Crystal record: TaNb3Sb4 (Cm)

TaNb3Sb4 was derived from TaNb3P4 (Pmm2; itself made from NbP by substitution) by replacing P by Sb, then rearranging the Nb and Ta atoms into a pattern of space group Cm.

Method
PBE: plane-wave DFT, gave the structure
MACE-MPA-0+D3(BJ): machine-learned potential, relaxed for itself

Computing times, on virtual CPUs of a shared Intel Xeon (Granite Rapids) server
Method | k-points | One run
PBE | 5×5×5 | 4.8 min on 2 CPUs
r2SCAN | 5×5×5 | 7.3 min on 2 CPUs
MACE-MPA-0+D3(BJ) | n/a | under 1 s on 1 CPU
One run is the wall time to compute the 16-atom cell from scratch, at fixed geometry with those k-points, plus any analysis of its bands, orbitals and charges, which differs between methods.

Structure
The crystal is monoclinic (Cm). Its primitive cell in fractional coordinates:
a, b, c = 5.295, 5.295, 12.793 Å; α, β, γ = 101.95°, 101.94°, 90°
Sb 0.0419 0.0418 0.0812
Sb 0.5395 0.5394 0.0812
Sb 0.9167 0.9144 0.3311
Sb 0.4147 0.4168 0.3315
Sb 0.2912 0.7902 0.5814
Sb 0.79 0.2911 0.581
Sb 0.665 0.1651 0.8311
Sb 0.1661 0.6662 0.8311
Nb 0.2506 0.2507 0.5023
Nb 0.7517 0.7517 0.5023
Nb 0.3772 0.8772 0.2519
Nb 0.8747 0.3746 0.2519
Nb 0.9992 0.502 0.0011
Nb 0.1252 0.1264 0.7515
Ta 0.5026 0.9996 0.0022
Ta 0.6268 0.6258 0.7526

Ta has 6 Sb at 2.81 to 2.82 Å; Nb has 6 Sb at 2.80 to 2.82 Å.

Properties
Property | Method and value
Formation energy (eV/atom) | PBE gives −0.113, MACE-MPA-0+D3(BJ) gives −0.128
Volume per atom (Å³) | PBE gives 21.44, MACE-MPA-0+D3(BJ) gives 20.85
Bulk modulus (GPa) | MACE-MPA-0+D3(BJ) gives 168

It has no band gap in PBE.

Stability
At 0 K, MACE-MPA-0+D3(BJ) finds no imaginary vibration in a supercell of 64 atoms.